Relaxed structures: RhCu4Zn5

Films of RhCu4Zn5 with (110) faces were cut to different thicknesses. Each has the bulk's composition, and bare surfaces. The in-plane lattice was held at the bulk's, and all atoms relaxed.

RhCu4Zn5 (P4/mmm), relaxed in PBEsol:
{"group": "P4/mmm", "cell": {"a": 2.961, "c": 14.236}, "sites": [["Cu", "2g", 0, 0, 0.2033], ["Cu", "2g", 0, 0, 0.4006], ["Rh", "1a", 0, 0, 0], ["Zn", "1d", 0.5, 0.5, 0.5], ["Zn", "2h", 0.5, 0.5, 0.104], ["Zn", "2h", 0.5, 0.5, 0.3027]]}

The (110) surface of RhCu4Zn5 (P4/mmm), 4.2 Å film, relaxed in r2SCAN:
20
Lattice="14.2914 0 0 0 4.203 0 0 0 15.0863" pbc="T T F"
Zn 1.448 0 6.317
Zn 7.146 0 6.311
Zn 12.843 0 6.317
Zn 4.328 0 6.373
Zn 9.964 0 6.373
Rh 0 2.101 6.624
Cu 2.876 2.101 6.643
Cu 5.767 2.101 6.612
Cu 8.525 2.101 6.612
Cu 11.416 2.101 6.643
Cu 2.876 0 8.443
Cu 11.416 0 8.443
Rh 0 0 8.462
Cu 5.767 0 8.475
Cu 8.525 0 8.475
Zn 4.328 2.101 8.713
Zn 9.964 2.101 8.713
Zn 1.448 2.101 8.769
Zn 7.146 2.101 8.775
Zn 12.843 2.101 8.769

The (110) surface of RhCu4Zn5 (P4/mmm), 4.2 Å film, relaxed in PBEsol:
20
Lattice="14.2362 0 0 0 4.187 0 0 0 15.0863" pbc="T T F"
Zn 1.444 0 6.296
Zn 7.118 0 6.31
Zn 12.792 0 6.296
Zn 4.303 0 6.372
Zn 9.933 0 6.372
Rh 0 2.093 6.65
Cu 5.74 2.093 6.624
Cu 8.496 2.093 6.624
Cu 2.85 2.093 6.651
Cu 11.386 2.093 6.651
Rh 0 0 8.436
Cu 2.85 0 8.435
Cu 11.386 0 8.435
Cu 5.74 0 8.462
Cu 8.496 0 8.462
Zn 4.303 2.093 8.714
Zn 9.933 2.093 8.714
Zn 1.444 2.093 8.791
Zn 7.118 2.093 8.776
Zn 12.792 2.093 8.791

The (110) surface of RhCu4Zn5 (P4/mmm), 6.3 Å film, relaxed in r2SCAN:
30
Lattice="14.2914 0 0 0 4.203 0 0 0 17.1726" pbc="T T F"
Zn 1.449 0 6.387
Zn 4.295 0 6.412
Zn 7.146 0 6.443
Zn 9.997 0 6.412
Zn 12.842 0 6.387
Rh 0 2.101 6.539
Cu 2.885 2.101 6.547
Cu 5.71 2.101 6.546
Cu 8.582 2.101 6.546
Cu 11.407 2.101 6.547
Rh 0 0 8.586
Cu 2.883 0 8.586
Cu 5.696 0 8.586
Cu 8.596 0 8.586
Cu 11.408 0 8.586
Zn 1.466 2.101 8.586
Zn 4.31 2.101 8.586
Zn 7.146 2.101 8.586
Zn 9.982 2.101 8.586
Zn 12.825 2.101 8.586
Rh 0 2.101 10.634
Cu 2.885 2.101 10.626
Cu 5.71 2.101 10.627
Cu 8.582 2.101 10.627
Cu 11.407 2.101 10.626
Zn 7.146 0 10.73
Zn 1.449 0 10.786
Zn 4.295 0 10.76
Zn 9.997 0 10.76
Zn 12.842 0 10.786

The (110) surface of RhCu4Zn5 (P4/mmm), 6.3 Å film, relaxed in PBEsol:
30
Lattice="14.2362 0 0 0 4.187 0 0 0 17.1726" pbc="T T F"
Zn 1.443 0 6.384
Zn 4.271 0 6.408
Zn 9.965 0 6.408
Zn 12.793 0 6.384
Zn 7.118 0 6.452
Cu 2.868 2.093 6.543
Cu 11.368 2.093 6.543
Rh 0 2.093 6.558
Cu 5.683 2.093 6.555
Cu 8.553 2.093 6.555
Rh 0 0 8.586
Cu 2.869 0 8.586
Cu 5.665 0 8.586
Cu 8.571 0 8.586
Cu 11.367 0 8.586
Zn 1.473 2.093 8.586
Zn 4.283 2.093 8.586
Zn 7.118 2.093 8.586
Zn 9.953 2.093 8.586
Zn 12.764 2.093 8.586
Rh 0 2.093 10.615
Cu 2.868 2.093 10.63
Cu 5.683 2.093 10.617
Cu 8.553 2.093 10.617
Cu 11.368 2.093 10.63
Zn 7.118 0 10.721
Zn 1.443 0 10.789
Zn 4.271 0 10.764
Zn 9.965 0 10.764
Zn 12.793 0 10.789

The (110) surface of RhCu4Zn5 (P4/mmm), 8.3 Å film, relaxed in r2SCAN:
40
Lattice="14.2914 0 0 0 4.203 0 0 0 19.259" pbc="T T F"
Zn 7.146 0 6.238
Zn 1.457 0 6.336
Zn 4.332 0 6.272
Zn 9.96 0 6.272
Zn 12.835 0 6.336
Rh 0 2.101 6.565
Cu 2.936 2.101 6.614
Cu 5.732 2.101 6.609
Cu 8.56 2.101 6.609
Cu 11.356 2.101 6.614
Cu 2.921 0 8.445
Cu 5.741 0 8.37
Cu 8.55 0 8.37
Cu 11.371 0 8.445
Rh 0 0 8.537
Zn 1.479 2.101 8.65
Zn 4.36 2.101 8.722
Zn 7.146 2.101 8.726
Zn 9.931 2.101 8.722
Zn 12.812 2.101 8.65
Zn 4.36 0 10.537
Zn 7.146 0 10.533
Zn 9.931 0 10.537
Zn 1.479 0 10.609
Zn 12.812 0 10.609
Rh 0 2.101 10.722
Cu 2.921 2.101 10.814
Cu 11.371 2.101 10.814
Cu 5.741 2.101 10.889
Cu 8.55 2.101 10.889
Cu 2.936 0 12.645
Cu 11.356 0 12.645
Rh 0 0 12.694
Cu 5.732 0 12.65
Cu 8.56 0 12.65
Zn 1.457 2.101 12.923
Zn 12.835 2.101 12.923
Zn 4.332 2.101 12.987
Zn 7.146 2.101 13.021
Zn 9.96 2.101 12.987

The (110) surface of RhCu4Zn5 (P4/mmm), 8.3 Å film, relaxed in PBEsol:
40
Lattice="14.2362 0 0 0 4.187 0 0 0 19.259" pbc="T T F"
Zn 7.118 0 6.235
Zn 1.449 0 6.331
Zn 4.312 0 6.266
Zn 9.924 0 6.266
Zn 12.787 0 6.331
Rh 0 2.093 6.6
Cu 2.917 2.093 6.629
Cu 5.708 2.093 6.627
Cu 8.528 2.093 6.627
Cu 11.32 2.093 6.629
Cu 2.913 0 8.424
Cu 5.719 0 8.358
Cu 8.517 0 8.358
Cu 11.324 0 8.424
Rh 0 0 8.533
Zn 1.486 2.093 8.672
Zn 4.341 2.093 8.737
Zn 7.118 2.093 8.74
Zn 9.895 2.093 8.737
Zn 12.75 2.093 8.672
Zn 4.341 0 10.521
Zn 7.118 0 10.519
Zn 9.895 0 10.521
Zn 1.486 0 10.587
Zn 12.75 0 10.587
Rh 0 2.093 10.726
Cu 2.913 2.093 10.835
Cu 11.324 2.093 10.835
Cu 5.719 2.093 10.901
Cu 8.517 2.093 10.901
Cu 2.917 0 12.63
Cu 5.708 0 12.632
Cu 8.528 0 12.632
Cu 11.32 0 12.63
Rh 0 0 12.659
Zn 1.449 2.093 12.928
Zn 12.787 2.093 12.928
Zn 4.312 2.093 12.993
Zn 7.118 2.093 13.024
Zn 9.924 2.093 12.993
